Crystal record: Ti6CN5 (C2/m)

The starting structure is that of TiN (Fm-3m), with 1/6 of the N replaced by C in one ordered arrangement.

How was it computed?
VASP relaxed the cell in PBEsol, with PBE PAW potentials (C, N, Ti_sv), a 520 eV cutoff, Gaussian smearing of 0.1 eV. A copy was also relaxed with the machine-learned potential PET-OMAD-S.

Computing times, on virtual CPUs of a shared server
Method | k-points | One run
PBEsol (VASP) | 7×7×6 | 3.3 min on 4 CPUs
r2SCAN (VASP) | 7×7×6 | 2.9 min on 12 CPUs
PET-OMAD-S | n/a | under 1 s on 1 CPU
One run is the wall time to compute the 12-atom cell from scratch, at fixed geometry with those k-points, plus any analysis of its bands, orbitals and charges, which differs between methods.

The formation energy's elemental references include diamond-cubic C. The density of states is a broadened average over interpolated bands, and can be 20% or more from the value at the Fermi level itself.

Where are the atoms?
The crystal is monoclinic (C2/m). Its primitive cell in extended XYZ format, in Å:
12
Lattice="2.5839 -4.4792 -0.0002 2.5839 4.4792 -0.0002 -1.723 0 4.8742" pbc="T T T"
C -0.861 0 2.437
N 2.584 0 0
N 2.584 2.991 0
N 1.722 -1.495 2.437
N 2.584 -2.991 0
N 1.722 1.495 2.437
Ti 2.604 0 3.629
Ti 0.841 0 1.245
Ti -0.014 -1.477 3.655
Ti 3.459 -1.477 1.219
Ti -0.014 1.477 3.655
Ti 3.459 1.477 1.219

What does the calculation predict?
Property | Method and value
Formation energy (eV/atom) | PBEsol gives −1.803, PET-OMAD-S gives −1.822
Volume per atom (Å³) | PBEsol gives 9.40, PET-OMAD-S gives 9.37
Bulk modulus (GPa) | PET-OMAD-S gives 283
Density of states within 0.4 eV of E_F (states/eV per atom) | PBEsol gives 0.36

It has no band gap in PBEsol, and the states at the Fermi level are mainly Ti d.

What is known of its stability?
At 0 K, PET-OMAD-S finds no imaginary vibration at the zone centre.